Relaxed structures: LaGaO3

In LaGaO3, one La atom in 8 was replaced by Sr, Ba or Hf. All runs used one cell of 40 atoms, in which the atoms and the lattice relaxed.

LaGaO3 (Pnma), relaxed in r2SCAN+D3(BJ)-ATM:
{"group": "Pnma", "cell": {"a": 5.487, "b": 7.764, "c": 5.513}, "sites": [["Ga", "4a", 0, 0, 0], ["La", "4c", 0.0196, 0.25, 0.4949], ["O", "4c", 0.0081, 0.75, 0.0688], ["O", "8d", 0.2267, 0.5368, 0.7272]]}

Sr substituting for La in LaGaO3 (Pnma), 1 in 8, spin-polarized, relaxed in r2SCAN:
40
Lattice="-5.4671 0 -5.5445 5.4732 0 -5.5506 5.4702 -7.7731 -0.0031" pbc="T T T"
O 1.44 -3.593 -9.775
O 1.44 -0.294 -9.775
O 2.751 -5.828 -8.696
La 0.054 -1.943 -8.357
La 5.413 -5.823 -8.299
Ga 2.747 -3.878 -8.319
Ga 2.747 -0.009 -8.319
O 2.673 -1.943 -7.928
O 1.315 -7.476 -6.99
O 6.761 -7.476 -7.017
O 1.291 -4.183 -7.014
O 6.785 -4.183 -6.993
O 4.047 -7.462 -6.879
O 4.026 -4.192 -6.86
O -0.033 -1.943 -5.943
O 5.42 -1.943 -5.865
La 2.681 -5.833 -5.559
La 8.151 -5.826 -5.562
Ga 5.474 -3.873 -5.562
Ga 0.005 -3.884 -5.54
La -2.664 -1.943 -5.516
La 2.801 -1.943 -5.52
Ga 0.005 -0.003 -5.54
O 0.04 -5.839 -5.162
O 5.511 -5.82 -5.165
O 1.477 -3.629 -4.269
O 1.477 -0.257 -4.269
O -1.332 -3.641 -4.13
O 4.178 -3.624 -4.088
O 4.178 -0.262 -4.088
O -1.332 -0.246 -4.13
O 2.748 -5.831 -3.149
La 5.41 -5.836 -2.752
Ga 2.725 -3.878 -2.771
Sr 0.061 -1.943 -2.798
Ga 2.725 -0.008 -2.771
O 2.786 -1.943 -2.385
O 4.023 -7.468 -1.312
O 4.044 -4.197 -1.332
Ga 0.001 -0.013 -0.012

Sr substituting for La in LaGaO3 (Pnma), 1 in 8, spin-polarized, relaxed in PBEsol:
40
Lattice="-5.4801 0 -5.5103 5.4843 0 -5.5144 5.4822 -7.762 -0.0021" pbc="T T T"
O 1.517 -3.568 -9.789
O -1.22 -0.274 -9.499
O 2.788 -5.819 -8.656
Ga 2.748 -3.872 -8.268
La 0.115 -1.94 -8.318
Ga 2.748 -0.009 -8.268
La 5.346 -5.815 -8.234
O 2.645 -1.94 -7.861
O 6.704 -7.451 -7.042
O 1.221 -4.192 -7.04
O 6.722 -4.201 -7.022
O 3.98 -7.441 -6.761
O 9.445 -7.446 -6.749
O 3.963 -4.197 -6.747
O -0.056 -1.94 -5.922
O 5.389 -1.94 -5.846
La 2.613 -5.825 -5.537
La 8.095 -5.818 -5.539
Ga 0.006 -3.879 -5.502
Ga 5.485 -3.868 -5.526
La -2.585 -1.94 -5.466
La 2.874 -1.94 -5.475
Ga 0.006 -0.002 -5.502
O 0.066 -5.831 -5.113
O 5.548 -5.812 -5.115
O 1.556 -3.616 -4.315
O -3.967 -0.313 -4.275
O 1.556 -0.265 -4.315
O -1.256 -3.615 -4.025
O 4.26 -3.607 -3.989
O -1.256 -0.266 -4.025
O 2.786 -5.824 -3.144
Ga 2.727 -3.872 -2.754
Sr 0.138 -1.94 -2.787
Ga 2.727 -0.009 -2.754
La 5.344 -5.828 -2.722
O 2.77 -1.94 -2.353
O 6.72 -7.442 -1.51
O 3.978 -4.202 -1.248
Ga 0.001 -0.013 -0.011

Sr substituting for La in LaGaO3 (Pnma), 1 in 8, spin-polarized, relaxed in r2SCAN+D3(BJ)-ATM:
40
Lattice="-5.4537 0 -5.5359 5.4597 0 -5.542 5.4567 -7.7525 -0.0031" pbc="T T T"
O 1.426 -3.587 -9.748
O 1.426 -0.289 -9.748
O 2.741 -5.813 -8.681
La 5.41 -5.808 -8.288
Ga 2.741 -3.867 -8.306
La 0.047 -1.938 -8.343
Ga 2.741 -0.009 -8.306
O 2.67 -1.938 -7.917
O 1.322 -7.457 -6.969
O 6.756 -7.457 -6.995
O 1.299 -4.172 -6.992
O 6.779 -4.172 -6.972
O 4.048 -7.445 -6.879
O 4.027 -4.18 -6.86
O -0.026 -1.938 -5.933
O 5.415 -1.938 -5.857
La 8.14 -5.811 -5.552
Ga 5.46 -3.863 -5.554
La 2.683 -5.817 -5.549
Ga 0.005 -3.873 -5.531
La -2.668 -1.938 -5.509
La 2.784 -1.938 -5.512
Ga 0.005 -0.003 -5.531
O 0.034 -5.823 -5.155
O 5.491 -5.806 -5.158
O 1.462 -3.621 -4.251
O 1.462 -0.256 -4.251
O -1.339 -3.63 -4.134
O 4.157 -3.614 -4.092
O 4.157 -0.262 -4.092
O -1.339 -0.246 -4.134
O 2.738 -5.816 -3.143
Ga 2.718 -3.868 -2.767
Sr 0.051 -1.938 -2.793
Ga 2.718 -0.009 -2.767
La 5.407 -5.821 -2.749
O 2.78 -1.938 -2.382
O 4.024 -7.449 -1.321
O 4.045 -4.184 -1.341
Ga 0 -0.013 -0.012

Sr substituting for La in LaGaO3 (Pnma), 1 in 8, spin-polarized, relaxed in HSE06:
40
Lattice="-5.4541 0 -5.5353 5.4598 0 -5.541 5.457 -7.7884 -0.0028" pbc="T T T"
O 1.475 -3.584 -9.793
O 1.475 -0.31 -9.793
O -1.246 -0.271 -9.581
O 2.767 -5.837 -8.695
La 5.354 -5.834 -8.282
Ga 2.735 -3.884 -8.301
La 0.087 -1.947 -8.345
Ga 2.735 -0.01 -8.301
O 2.643 -1.947 -7.895
O 1.276 -7.475 -7.012
O 6.705 -7.477 -7.041
O 1.248 -4.206 -7.038
O 6.733 -4.207 -7.015
O 4.001 -7.465 -6.832
O 9.435 -7.475 -6.817
O 3.978 -4.208 -6.814
O -0.049 -1.947 -5.944
O 5.386 -1.947 -5.867
La 2.633 -5.845 -5.552
La 8.09 -5.838 -5.555
Ga 5.461 -3.881 -5.555
Ga 0.006 -3.894 -5.533
La -2.613 -1.947 -5.507
La 2.839 -1.947 -5.505
Ga 0.006 -0.001 -5.533
O 0.059 -5.851 -5.138
O 5.516 -5.831 -5.141
O 1.513 -3.63 -4.297
O 1.513 -0.265 -4.297
O -1.296 -3.634 -4.091
O -1.296 -0.261 -4.091
O 4.208 -3.623 -4.046
O 2.764 -5.845 -3.157
Ga 2.717 -3.887 -2.765
Sr 0.1 -1.947 -2.795
Ga 2.717 -0.007 -2.765
La 5.351 -5.849 -2.744
O 2.774 -1.947 -2.372
O 3.998 -4.217 -1.294
Ga 0.001 -0.013 -0.014

Ba substituting for La in LaGaO3 (Pnma), 1 in 8, spin-polarized, relaxed in r2SCAN:
40
Lattice="-5.4881 0 -5.5581 5.4954 0 -5.5653 5.4918 -7.7837 -0.0036" pbc="T T T"
O 1.403 -3.601 -9.754
O 1.403 -0.291 -9.754
O 2.739 -5.837 -8.712
La 0.027 -1.946 -8.382
Ga 2.753 -7.779 -8.337
Ga 8.237 -7.781 -8.34
La 5.472 -5.836 -8.318
Ga 2.745 -3.895 -8.337
O 2.674 -1.946 -7.952
O 1.37 -7.498 -6.96
O 6.818 -7.48 -7.011
O 1.326 -4.195 -7.007
O 6.862 -4.177 -6.964
O 4.114 -7.454 -6.949
O 4.081 -4.192 -6.913
O -0.033 -1.946 -5.942
O 5.448 -1.946 -5.775
Ga 0.005 -7.777 -5.56
Ga 5.497 -7.777 -5.575
La 2.726 -5.841 -5.566
La 8.218 -5.835 -5.569
Ga 0.006 -3.898 -5.572
Ga 5.497 -3.899 -5.563
La -2.715 -1.946 -5.529
La 2.787 -1.946 -5.526
O 0.038 -5.849 -5.174
O 5.53 -5.826 -5.177
O 1.483 -3.671 -4.283
O 1.483 -0.221 -4.283
O -1.422 -3.703 -4.227
O -1.422 -0.189 -4.227
O 4.161 -3.644 -4.129
O 4.161 -0.248 -4.129
O 2.735 -5.839 -3.15
La 5.469 -5.839 -2.756
Ga 2.749 -3.896 -2.775
Ba 0.015 -1.946 -2.787
O 2.846 -1.946 -2.398
O 4.078 -7.484 -1.351
O 4.11 -4.222 -1.387

Ba substituting for La in LaGaO3 (Pnma), 1 in 8, spin-polarized, relaxed in PBEsol:
40
Lattice="-5.4786 0 -5.5424 5.4852 0 -5.549 5.4819 -7.7637 -0.0033" pbc="T T T"
O 1.459 -3.559 -9.784
O 1.459 -0.323 -9.784
O -1.265 -0.263 -9.6
O 2.765 -5.82 -8.713
La 0.071 -1.941 -8.37
Ga 2.742 -7.76 -8.314
Ga 8.216 -7.762 -8.316
La 5.397 -5.82 -8.286
Ga 2.734 -3.883 -8.313
O 2.66 -1.941 -7.899
O 1.312 -7.443 -6.993
O 6.748 -7.439 -7.046
O 1.267 -4.207 -7.042
O 6.794 -4.202 -6.996
O 4.048 -7.413 -6.872
O 4.024 -4.197 -6.844
O -0.059 -1.941 -5.95
O 5.403 -1.941 -5.781
Ga 5.491 -7.758 -5.559
La 2.67 -5.83 -5.558
La 8.152 -5.815 -5.562
Ga 0.01 -3.887 -5.556
Ga 0.006 -7.757 -5.542
Ga 5.488 -3.889 -5.545
La -2.649 -1.941 -5.51
La 2.84 -1.941 -5.499
O 0.066 -5.833 -5.131
O 5.548 -5.812 -5.135
O 1.534 -3.638 -4.322
O 1.534 -0.244 -4.322
O -1.368 -3.673 -4.167
O -1.368 -0.209 -4.167
O 4.214 -3.619 -4.057
O 2.762 -5.826 -3.167
Ga 2.739 -3.885 -2.768
Ba 0.047 -1.941 -2.781
La 5.393 -5.826 -2.74
O 2.829 -1.941 -2.368
O 4.02 -7.449 -1.298
O 4.045 -4.233 -1.327

Hf substituting for La in LaGaO3 (Pnma), 1 in 8, relaxed in r2SCAN:
40
Lattice="-5.5386 0 -5.4746 5.5705 0 -5.5068 5.5545 -7.814 -0.0161" pbc="T T T"
O 1.592 -3.595 -9.809
O 2.914 -5.85 -8.669
La 0.206 -1.954 -8.25
La 5.416 -5.892 -8.206
Ga 2.84 -3.876 -8.219
Ga 2.84 -0.031 -8.219
O 2.612 -1.954 -7.839
O 6.796 -4.308 -7.057
O 6.803 -7.52 -7.01
O 1.249 -4.201 -6.994
O 3.991 -7.584 -6.663
O 9.532 -7.455 -6.686
O 3.977 -4.266 -6.67
O 5.511 -1.954 -6.4
O -0.061 -1.954 -5.89
La 2.608 -5.873 -5.558
La 8.163 -5.848 -5.574
Ga 5.567 -3.887 -5.587
Ga 0.02 -3.885 -5.464
La 2.98 -1.954 -5.507
Ga 0.02 -0.022 -5.464
La -2.575 -1.954 -5.413
O 5.609 -5.906 -5.079
O 0.055 -5.815 -5.063
O -3.978 -0.312 -4.303
O 1.49 -3.441 -4.185
O 1.49 -0.466 -4.185
O 4.333 -3.522 -4.014
O 4.333 -0.385 -4.014
O -1.042 -3.395 -3.75
O -1.042 -0.512 -3.75
O 2.898 -5.872 -3.178
Hf 0.36 -1.954 -2.963
La 5.4 -5.829 -2.715
Ga 2.777 -3.901 -2.742
Ga 2.777 -0.006 -2.742
O 2.484 -1.954 -2.319
O 6.78 -7.413 -1.566
O 3.975 -4.137 -1.172
Ga -0.004 -0.02 -0.08

Hf substituting for La in LaGaO3 (Pnma), 1 in 8, relaxed in PBEsol:
40
Lattice="-5.5474 0 -5.4531 5.5709 0 -5.4767 5.5591 -7.7898 -0.0118" pbc="T T T"
O 1.608 -3.566 -9.779
O -1.192 -0.404 -9.429
O 2.921 -5.834 -8.646
La 5.38 -5.872 -8.153
Ga 2.835 -3.869 -8.179
La 0.236 -1.947 -8.224
Ga 2.835 -0.026 -8.179
O 2.611 -1.947 -7.782
O 6.784 -7.478 -6.995
O 6.775 -4.3 -7.041
O 1.224 -4.206 -6.983
O 3.97 -7.537 -6.609
O 9.516 -7.416 -6.63
O 3.957 -4.269 -6.618
O 5.486 -1.947 -6.366
O -0.082 -1.947 -5.89
Ga 5.566 -3.872 -5.553
La 2.569 -5.862 -5.538
La 8.128 -5.823 -5.549
La 3.006 -1.947 -5.468
Ga 0.017 -3.877 -5.438
La -2.541 -1.947 -5.378
Ga 0.017 -0.018 -5.438
O 5.633 -5.879 -5.033
O 0.074 -5.805 -5.021
O -3.963 -0.329 -4.303
O 1.506 -3.41 -4.182
O 1.506 -0.485 -4.182
O 4.355 -3.491 -3.975
O -1.026 -3.381 -3.723
O -1.026 -0.514 -3.723
O 2.909 -5.851 -3.181
Hf 0.372 -1.947 -2.942
La 5.369 -5.812 -2.688
Ga 2.78 -3.886 -2.728
Ga 2.78 -0.009 -2.728
O 2.473 -1.947 -2.28
O 6.763 -7.385 -1.576
O 3.959 -4.148 -1.144
Ga -0.005 -0.023 -0.077

Hf substituting for La in LaGaO3 (Pnma), 1 in 8, relaxed in r2SCAN+D3(BJ)-ATM:
40
Lattice="-5.5233 0 -5.4659 5.5544 0 -5.4973 5.5388 -7.7934 -0.0157" pbc="T T T"
O 1.584 -3.589 -9.789
O 2.901 -5.834 -8.652
La 5.405 -5.876 -8.192
Ga 2.831 -3.866 -8.207
La 0.197 -1.948 -8.235
Ga -2.752 -0.004 -8.204
Ga 2.831 -0.031 -8.207
O 2.604 -1.948 -7.83
O 6.787 -7.501 -6.994
O 6.779 -4.292 -7.042
O 1.248 -4.189 -6.978
O 3.983 -7.566 -6.655
O 9.507 -7.438 -6.678
O 3.968 -4.252 -6.663
O 5.5 -1.948 -6.385
O -0.056 -1.948 -5.877
La 8.145 -5.834 -5.562
Ga 5.55 -3.875 -5.576
La 2.606 -5.856 -5.547
Ga 0.019 -3.876 -5.454
La 2.965 -1.948 -5.501
Ga 0.019 -0.021 -5.454
La -2.574 -1.948 -5.406
O 5.587 -5.888 -5.073
O 0.048 -5.802 -5.057
O -3.97 -0.308 -4.292
O 1.484 -3.437 -4.176
O 1.484 -0.46 -4.176
O 4.316 -3.515 -4.009
O 4.316 -0.382 -4.009
O -1.042 -3.388 -3.747
O -1.042 -0.508 -3.747
O 2.885 -5.856 -3.17
Hf 0.358 -1.948 -2.957
La 5.39 -5.814 -2.711
Ga 2.771 -3.892 -2.738
O 2.482 -1.948 -2.318
O 6.764 -7.398 -1.561
O 3.967 -4.124 -1.173
Ga -0.004 -0.022 -0.079

Hf substituting for La in LaGaO3 (Pnma), 1 in 8, relaxed in HSE06:
40
Lattice="-5.5574 0 -5.4552 5.585 0 -5.4829 5.5712 -7.8173 -0.0138" pbc="T T T"
O 1.618 -3.583 -9.782
O -1.193 -0.397 -9.434
O 2.933 -5.852 -8.648
La 5.396 -5.898 -8.165
Ga 2.846 -3.878 -8.184
La 0.244 -1.954 -8.232
Ga 2.846 -0.03 -8.184
O 2.621 -1.954 -7.784
O 6.799 -7.515 -7
O 6.796 -4.322 -7.043
O 1.228 -4.211 -6.986
O 3.982 -7.568 -6.612
O 9.54 -7.447 -6.643
O 3.969 -4.279 -6.629
O 5.507 -1.954 -6.379
O -0.092 -1.954 -5.894
La 8.152 -5.845 -5.554
Ga 5.581 -3.889 -5.565
La 2.58 -5.881 -5.54
La 3.022 -1.954 -5.469
Ga 0.019 -3.884 -5.444
La -2.552 -1.954 -5.388
Ga 0.019 -0.024 -5.444
O 5.653 -5.91 -5.043
O 0.082 -5.816 -5.029
O -3.967 -0.326 -4.299
O 1.507 -3.422 -4.186
O 1.507 -0.487 -4.186
O 4.364 -3.512 -3.978
O -1.031 -3.394 -3.73
O -1.031 -0.515 -3.73
O 2.919 -5.874 -3.178
Hf 0.37 -1.954 -2.955
La 5.382 -5.828 -2.695
Ga 2.78 -3.901 -2.727
Ga 2.78 -0.008 -2.727
O 2.472 -1.954 -2.287
O 6.782 -7.404 -1.574
O 3.968 -4.158 -1.143
Ga -0.004 -0.019 -0.082
